Relaxed structures: CuAlS2

In CuAlS2, every Cu atom was replaced by Li, Ag or Au. Each began in the structure of CuAlS2, and the atoms and the lattice relaxed within its symmetry.

CuAlS2 (P63/mmc), relaxed in PBEsol+D3(BJ) (our DFT code):
{"group": "P6_3/mmc", "cell": {"a": 3.466, "c": 13.562}, "sites": [["Al", "2a", 0, 0, 0], ["Cu", "2c", "1/3", "2/3", 0.25], ["S", "4f", "1/3", "2/3", 0.0947]]}

CuAlS2 (P63/mmc), relaxed in r2SCAN+D4 (our DFT code):
{"group": "P6_3/mmc", "cell": {"a": 3.517, "c": 13.637}, "sites": [["Al", "2a", 0, 0, 0], ["Cu", "2c", "1/3", "2/3", 0.25], ["S", "4f", "1/3", "2/3", 0.0941]]}

CuAlS2 (P63/mmc), relaxed in mBEEF (VASP):
{"group": "P6_3/mmc", "cell": {"a": 3.55, "c": 13.681}, "sites": [["Al", "2a", 0, 0, 0], ["Cu", "2c", "1/3", "2/3", 0.25], ["S", "4f", "1/3", "2/3", 0.0927]]}

LiAlS2 (P63/mmc), unstable to distortion according to a learned potential, relaxed in PBEsol (VASP):
{"group": "P6_3/mmc", "cell": {"a": 3.54, "c": 14.174}, "sites": [["Al", "2a", 0, 0, 0], ["Li", "2c", "1/3", "2/3", 0.25], ["S", "4f", "1/3", "2/3", 0.0914]]}

LiAlS2 (P63/mmc), unstable to distortion according to a learned potential, relaxed in r2SCAN+D4 (our DFT code):
{"group": "P6_3/mmc", "cell": {"a": 3.548, "c": 14.143}, "sites": [["Al", "2a", 0, 0, 0], ["Li", "2c", "1/3", "2/3", 0.25], ["S", "4f", "1/3", "2/3", 0.0916]]}

LiAlS2 (P63/mmc), unstable to distortion according to a learned potential, relaxed in mBEEF (VASP):
{"group": "P6_3/mmc", "cell": {"a": 3.557, "c": 14.031}, "sites": [["Al", "2a", 0, 0, 0], ["Li", "2c", "1/3", "2/3", 0.25], ["S", "4f", "1/3", "2/3", 0.0917]]}

AgAlS2 (P63/mmc), relaxed in r2SCAN (our DFT code):
{"group": "P6_3/mmc", "cell": {"a": 3.53, "c": 14.576}, "sites": [["Ag", "2c", "1/3", "2/3", 0.25], ["Al", "2a", 0, 0, 0], ["S", "4f", "1/3", "2/3", 0.0881]]}

AgAlS2 (P63/mmc), relaxed in PBEsol (VASP):
{"group": "P6_3/mmc", "cell": {"a": 3.509, "c": 14.447}, "sites": [["Ag", "2c", "1/3", "2/3", 0.25], ["Al", "2a", 0, 0, 0], ["S", "4f", "1/3", "2/3", 0.0889]]}

AgAlS2 (P63/mmc), relaxed in r2SCAN+D4 (our DFT code):
{"group": "P6_3/mmc", "cell": {"a": 3.509, "c": 14.545}, "sites": [["Ag", "2c", "1/3", "2/3", 0.25], ["Al", "2a", 0, 0, 0], ["S", "4f", "1/3", "2/3", 0.0883]]}

AgAlS2 (P63/mmc), relaxed in mBEEF (VASP):
{"group": "P6_3/mmc", "cell": {"a": 3.546, "c": 14.514}, "sites": [["Ag", "2c", "1/3", "2/3", 0.25], ["Al", "2a", 0, 0, 0], ["S", "4f", "1/3", "2/3", 0.0875]]}

AuAlS2 (P63/mmc), relaxed in r2SCAN (our DFT code):
{"group": "P6_3/mmc", "cell": {"a": 3.541, "c": 14.286}, "sites": [["Al", "2a", 0, 0, 0], ["Au", "2c", "1/3", "2/3", 0.25], ["S", "4f", "1/3", "2/3", 0.089]]}

AuAlS2 (P63/mmc), relaxed in PBEsol (VASP):
{"group": "P6_3/mmc", "cell": {"a": 3.517, "c": 14.222}, "sites": [["Al", "2a", 0, 0, 0], ["Au", "2c", "1/3", "2/3", 0.25], ["S", "4f", "1/3", "2/3", 0.0895]]}

AuAlS2 (P63/mmc), relaxed in PBEsol+D3(BJ) (our DFT code):
{"group": "P6_3/mmc", "cell": {"a": 3.46, "c": 14.187}, "sites": [["Al", "2a", 0, 0, 0], ["Au", "2c", "1/3", "2/3", 0.25], ["S", "4f", "1/3", "2/3", 0.0899]]}

AuAlS2 (P63/mmc), relaxed in r2SCAN+D4 (our DFT code):
{"group": "P6_3/mmc", "cell": {"a": 3.52, "c": 14.267}, "sites": [["Al", "2a", 0, 0, 0], ["Au", "2c", "1/3", "2/3", 0.25], ["S", "4f", "1/3", "2/3", 0.0891]]}

AuAlS2 (P63/mmc), relaxed in mBEEF (VASP):
{"group": "P6_3/mmc", "cell": {"a": 3.558, "c": 14.148}, "sites": [["Al", "2a", 0, 0, 0], ["Au", "2c", "1/3", "2/3", 0.25], ["S", "4f", "1/3", "2/3", 0.0888]]}
